Relaxed structures: NaLaTi2O6

In NaLaTi2O6, every Ti atom was replaced by Zr, Sn, Hf or Pb. Each began in the structure of NaLaTi2O6, and the atoms and the lattice relaxed within its symmetry.

NaLaZr2O6 (I-42m), unstable to distortion according to a learned potential, relaxed in r2SCAN (VASP):
{"group": "I-42m", "cell": {"a": 5.701, "c": 8.346}, "sites": [["La", "2b", 0, 0, 0.5], ["Na", "2a", 0, 0, 0], ["O", "4c", 0, 0.5, 0], ["O", "8i", 0.1821, 0.1821, 0.7343], ["Zr", "4d", 0, 0.5, 0.25]]}

NaLaSn2O6 (I-42m), unstable to distortion according to a learned potential, relaxed in r2SCAN (VASP):
{"group": "I-42m", "cell": {"a": 5.612, "c": 8.184}, "sites": [["La", "2b", 0, 0, 0.5], ["Na", "2a", 0, 0, 0], ["O", "4c", 0, 0.5, 0], ["O", "8i", 0.1852, 0.1852, 0.7419], ["Sn", "4d", 0, 0.5, 0.25]]}

NaLaHf2O6 (I-42m), unstable to distortion according to a learned potential, relaxed in r2SCAN (VASP):
{"group": "I-42m", "cell": {"a": 5.654, "c": 8.24}, "sites": [["Hf", "4d", 0, 0.5, 0.25], ["La", "2b", 0, 0, 0.5], ["Na", "2a", 0, 0, 0], ["O", "4c", 0, 0.5, 0], ["O", "8i", 0.1858, 0.1858, 0.7373]]}

NaLaHf2O6 (I-42m), unstable to distortion according to a learned potential, relaxed in PBE (VASP):
{"group": "I-42m", "cell": {"a": 5.698, "c": 8.302}, "sites": [["Hf", "4d", 0, 0.5, 0.25], ["La", "2b", 0, 0, 0.5], ["Na", "2a", 0, 0, 0], ["O", "4c", 0, 0.5, 0], ["O", "8i", 0.1856, 0.1856, 0.735]]}

NaLaPb2O6 (I-42m), unstable to distortion according to a learned potential, relaxed in r2SCAN (VASP):
{"group": "I-42m", "cell": {"a": 5.807, "c": 8.582}, "sites": [["La", "2b", 0, 0, 0.5], ["Na", "2a", 0, 0, 0], ["O", "4c", 0, 0.5, 0], ["O", "8i", 0.171, 0.171, 0.7336], ["Pb", "4d", 0, 0.5, 0.25]]}

NaLaPb2O6 (I-42m), held on the lattice of NaLaTi2O6, relaxed in r2SCAN (VASP):
{"group": "I-42m", "cell": {"a": 5.43, "c": 7.819}, "sites": [["La", "2b", 0, 0, 0.5], ["Na", "2a", 0, 0, 0], ["O", "4c", 0, 0.5, 0], ["O", "8i", 0.1616, 0.1616, 0.7559], ["Pb", "4d", 0, 0.5, 0.25]]}

NaLaPb2O6 (I-42m), held on the lattice of NaLaTi2O6, relaxed in PBE (VASP):
{"group": "I-42m", "cell": {"a": 5.467, "c": 7.871}, "sites": [["La", "2b", 0, 0, 0.5], ["Na", "2a", 0, 0, 0], ["O", "4c", 0, 0.5, 0], ["O", "8i", 0.1604, 0.1604, 0.7543], ["Pb", "4d", 0, 0.5, 0.25]]}
